Relaxed structures: Ge3STe2

In Ge3STe2, every Ge atom was replaced by Sn or Pb. Each began in the structure of Ge3STe2, and the atoms and the lattice relaxed within its symmetry.

Ge3STe2 (Cm), relaxed in PBEsol (our DFT code):
{"group": "Cm", "cell": {"a": 7.244, "b": 4.047, "c": 9.797, "beta": 91.11}, "sites": [["Ge", "2a", 0.0047, 0, 0.9767], ["Ge", "2a", 0.169, 0.5, 0.3336], ["Ge", "2a", 0.3425, 0, 0.6913], ["S", "2a", 0.1232, 0.5, 0.8413], ["Te", "2a", 0.3049, 0, 0.1608], ["Te", "2a", 0.4717, 0.5, 0.5173]]}

Ge3STe2 (Cm), relaxed in BEEF-vdW (VASP):
{"group": "Cm", "cell": {"a": 8.069, "b": 4.12, "c": 10.078, "beta": 94.57}, "sites": [["Ge", "2a", 0.0137, 0, 0.9766], ["Ge", "2a", 0.1826, 0.5, 0.33], ["Ge", "2a", 0.3564, 0, 0.6854], ["S", "2a", 0.1054, 0.5, 0.8461], ["Te", "2a", 0.2941, 0, 0.1647], ["Te", "2a", 0.4638, 0.5, 0.5182]]}

Ge3STe2 (Cm), relaxed in WC (Quantum ESPRESSO):
{"group": "Cm", "cell": {"a": 7.258, "b": 4.053, "c": 9.812, "beta": 91.13}, "sites": [["Ge", "2a", 0.0047, 0, 0.9768], ["Ge", "2a", 0.1693, 0.5, 0.3335], ["Ge", "2a", 0.3424, 0, 0.691], ["S", "2a", 0.1227, 0.5, 0.8414], ["Te", "2a", 0.305, 0, 0.1609], ["Te", "2a", 0.4719, 0.5, 0.5173]]}

Sn3STe2 (Cm), relaxed in PBEsol (our DFT code):
{"group": "Cm", "cell": {"a": 7.509, "b": 4.328, "c": 10.494, "beta": 90.04}, "sites": [["S", "2a", 0.1441, 0.5, 0.8372], ["Sn", "2a", 0.1569, 0.5, 0.3366], ["Sn", "2a", 0.326, 0, 0.6948], ["Sn", "2a", 0.4924, 0.5, 0.9784], ["Te", "2a", 0.3151, 0, 0.1577], ["Te", "2a", 0.4815, 0.5, 0.5163]]}

Sn3STe2 (Cm), relaxed in BEEF-vdW (VASP):
{"group": "Cm", "cell": {"a": 8.097, "b": 4.434, "c": 10.81, "beta": 91.8}, "sites": [["S", "2a", 0.1199, 0.5, 0.8425], ["Sn", "2a", 0.0085, 0, 0.9781], ["Sn", "2a", 0.1703, 0.5, 0.3329], ["Sn", "2a", 0.346, 0, 0.6883], ["Te", "2a", 0.3024, 0, 0.163], ["Te", "2a", 0.4691, 0.5, 0.5163]]}

Pb3STe2 (P-3m1), relaxed in BEEF-vdW (VASP):
{"group": "P-3m1", "cell": {"a": 4.55, "c": 11.168}, "sites": [["Pb", "1b", 0, 0, 0.5], ["Pb", "2d", "1/3", "2/3", 0.8553], ["S", "1a", 0, 0, 0], ["Te", "2d", "1/3", "2/3", 0.3226]]}

Pb3STe2 (P-3m1), relaxed in WC (Quantum ESPRESSO):
{"group": "P-3m1", "cell": {"a": 4.426, "c": 10.837}, "sites": [["Pb", "1b", 0, 0, 0.5], ["Pb", "2d", "1/3", "2/3", 0.8565], ["S", "1a", 0, 0, 0], ["Te", "2d", "1/3", "2/3", 0.322]]}

Sn3STe2 (C2/m), held on the lattice of Ge3STe2, relaxed in BEEF-vdW (VASP):
{"group": "C2/m", "cell": {"a": 8.072, "b": 4.12, "c": 10.078, "beta": 94.59}, "sites": [["S", "2d", 0, 0.5, 0.5], ["Sn", "2b", 0, 0.5, 0], ["Sn", "4i", 0.1617, 0, 0.3597], ["Te", "4i", 0.1678, 0, 0.8203]]}

Sn3STe2 (C2/m), held on the lattice of Ge3STe2, relaxed in WC (Quantum ESPRESSO):
{"group": "C2/m", "cell": {"a": 7.257, "b": 4.053, "c": 9.811, "beta": 91.12}, "sites": [["S", "2d", 0, 0.5, 0.5], ["Sn", "2b", 0, 0.5, 0], ["Sn", "4i", 0.1665, 0, 0.3614], ["Te", "4i", 0.1669, 0, 0.8185]]}
